SrPt2Si (P6222)

The starting structure is a calculated one, made by putting other elements into a structure from the Materials Project or the Crystallography Open Database and relaxing it with the learned potential PET-OMat.

Our DFT code relaxed the cell in r2SCAN, with our DFT code's soft PAW datasets, plane waves to 500 eV, Gaussian smearing of 0.1 eV. That geometry also served for the hybrid HSE06 (our DFT code). A copy was also relaxed with PBEsol (our DFT code) and the machine-learned potential PET-OMAD-S.

Computing times, on virtual CPUs of a shared AMD EPYC server
Method | k-points | One run
r2SCAN (our DFT code) | 6×6×5 | 79 s on 1 CPU
r2SCAN (VASP) | 6×6×5 | not given
PBEsol (our DFT code) | 6×6×5 | 67 s on 1 CPU
r2SCAN+SOC (our DFT code) | 6×6×5 | 2 min on 2 CPUs
MS0 (VASP) | 6×6×5 | not given
HSE06 (our DFT code) | 6×6×5 | 65 s on 8 CPUs
HSE12s (our DFT code) | 6×6×5 | 77 s on 8 CPUs
PET-OMAD-S | n/a | under 1 s on 1 CPU
One run is the wall time to compute the 12-atom cell from scratch, at fixed geometry with those k-points, plus any analysis of its bands, orbitals and charges, which differs between methods.

HSE06 tends to make a metal's bands too wide and its moments too large, so a GGA is often nearer to measurement. The density of states is a broadened average over interpolated bands, and can be 20% or more from the value at the Fermi level itself.

Formation energy (eV/atom): r2SCAN gives −1.061, PBEsol gives −0.965, PET-OMAD-S gives −0.981
Volume per atom (Å³): r2SCAN gives 20.26, PBEsol gives 19.86, PET-OMAD-S gives 19.82
Bulk modulus (GPa): PBEsol gives 124, PET-OMAD-S gives 126
Density of states within 0.4 eV of E_F (states/eV per atom): r2SCAN gives 0.35, HSE06 gives 0.30, PBEsol gives 0.39
Shear modulus (GPa): PBEsol gives 38, PET-OMAD-S gives 44
Debye temperature from elasticity (K): PBEsol gives 235, PET-OMAD-S gives 251

It has no band gap in r2SCAN. It has none in HSE06 or HSE12s either.

At 0 K, PBEsol finds no imaginary vibration at the zone centre.

The crystal is hexagonal (P6222). Its primitive cell in POSCAR format:
SrPt2Si
1.0
6.158 0 0
-3.079 5.333 0
0 0 7.4045
Si Sr Pt
3 3 6
Direct
0.5 0 0.5
0.5 0.5 0.8333
0 0.5 0.1667
0.5 0 0
0.5 0.5 0.3333
0 0.5 0.6667
0.1307 0.2614 0
0.8693 0.1307 0.3333
0.7386 0.8693 0.6667
0.8693 0.7386 0
0.1307 0.8693 0.3333
0.2614 0.1307 0.6667